Relaxed structures: Sc2TaNbO8

In Sc2TaNbO8, one Sc atom in 4 (site 2 of 2) was replaced by Y or Cd. All runs used one cell of 24 atoms, in which the atoms and the lattice relaxed.

Y substituting for Sc (site 2 of 2) in Sc2TaNbO8 (P2), 1 in 4, relaxed in r2SCAN (VASP):
24
Lattice="-4.5419 0 -5.2854 5.2392 0 -4.9994 4.8905 -5.6996 0.143" pbc="T T T"
O 4.371 -5.059 -9.417
O 1.729 -0.664 -8.482
Sc 5.4 -4.626 -7.628
Nb 2.968 -1.804 -7.642
O -0.704 -0.602 -7.041
O 4.207 -0.664 -6.802
O 4.003 -3.482 -6.614
O 1.85 -2.34 -6.152
O 1.565 -5.059 -5.867
O 6.467 -5.034 -5.84
Ta 2.833 -3.878 -5.072
Y 0.349 -1.123 -5.142
Sc 5.239 -1.032 -4.999
Ta 7.646 -3.878 -4.927
O 4.012 -5.034 -4.159
O -1.152 -2.34 -4.133
O 3.763 -2.233 -4.085
O 1.592 -3.397 -3.557
O 6.475 -3.482 -3.385
O 1.401 -0.602 -3.244
Nb 2.62 -1.807 -2.5
Sc 5.078 -4.626 -2.371
O 3.648 -3.397 -1.442
O 1.476 -2.233 -0.914

Y substituting for Sc (site 2 of 2) in Sc2TaNbO8 (P2), 1 in 4, relaxed in PBEsol (VASP):
24
Lattice="-4.5252 0 -5.2583 5.2243 0 -4.9774 4.8747 -5.6734 0.1404" pbc="T T T"
O 4.366 -5.043 -9.374
O 1.724 -0.657 -8.444
Sc 5.384 -4.604 -7.596
Nb 2.962 -1.798 -7.607
O -0.696 -0.593 -7.006
O 4.2 -0.657 -6.769
O 3.993 -3.464 -6.59
O 1.842 -2.33 -6.12
O 1.557 -5.043 -5.84
O 6.44 -5.014 -5.82
Y 0.35 -1.113 -5.118
Ta 2.825 -3.86 -5.048
Sc 5.224 -1.031 -4.977
Ta 7.623 -3.86 -4.907
O 4.009 -5.014 -4.135
O -1.143 -2.33 -4.116
O 3.754 -2.222 -4.069
O 1.587 -3.381 -3.536
O 6.456 -3.464 -3.365
O 1.395 -0.593 -3.23
Nb 2.612 -1.802 -2.489
Sc 5.064 -4.604 -2.359
O 3.637 -3.381 -1.442
O 1.47 -2.222 -0.909

Cd substituting for Sc (site 2 of 2) in Sc2TaNbO8 (P2), 1 in 4, spin-polarized, relaxed in r2SCAN (VASP):
24
Lattice="-4.5405 0 -5.3092 5.1751 0 -4.9683 4.8578 -5.7496 0.1705" pbc="T T T"
O 4.306 -5.101 -9.373
O 1.669 -0.687 -8.468
Sc 5.337 -4.705 -7.557
Nb 2.905 -1.827 -7.623
O -0.746 -0.635 -7.062
O 4.14 -0.687 -6.778
O 3.922 -3.52 -6.614
O 1.787 -2.344 -6.107
O 1.503 -5.101 -5.872
O 6.419 -5.02 -5.8
Ta 2.738 -3.889 -5.063
Cd 0.317 -1.022 -5.139
Sc 5.175 -1.026 -4.968
Ta 7.612 -3.889 -4.874
O -1.153 -2.344 -4.171
O 3.931 -5.02 -4.137
O 3.714 -2.251 -4.09
O 1.577 -3.473 -3.493
O 6.429 -3.52 -3.323
O 1.381 -0.635 -3.216
Nb 2.588 -1.869 -2.484
Sc 5.013 -4.705 -2.379
O 3.598 -3.473 -1.475
O 1.461 -2.251 -0.879

Cd substituting for Sc (site 2 of 2) in Sc2TaNbO8 (P2), 1 in 4, spin-polarized, relaxed in PBEsol (VASP):
24
Lattice="-4.5262 0 -5.2887 5.1568 0 -4.9474 4.8415 -5.7269 0.1706" pbc="T T T"
O 4.297 -5.087 -9.336
O 1.66 -0.684 -8.436
Nb 2.894 -1.826 -7.592
Sc 5.314 -4.687 -7.529
O -0.739 -0.63 -7.039
O 4.127 -0.684 -6.748
O 3.905 -3.504 -6.594
O 1.773 -2.335 -6.078
O 1.491 -5.087 -5.848
O 6.389 -5 -5.78
Cd 0.315 -1.01 -5.118
Ta 2.725 -3.871 -5.04
Ta 7.588 -3.871 -4.855
Sc 5.157 -1.023 -4.947
O -1.142 -2.335 -4.158
O 3.924 -5 -4.115
O 3.698 -2.24 -4.079
O 1.57 -3.462 -3.471
O 6.408 -3.504 -3.301
O 1.369 -0.63 -3.197
Nb 2.578 -1.861 -2.474
Sc 5 -4.687 -2.366
O 3.587 -3.462 -1.476
O 1.458 -2.24 -0.868
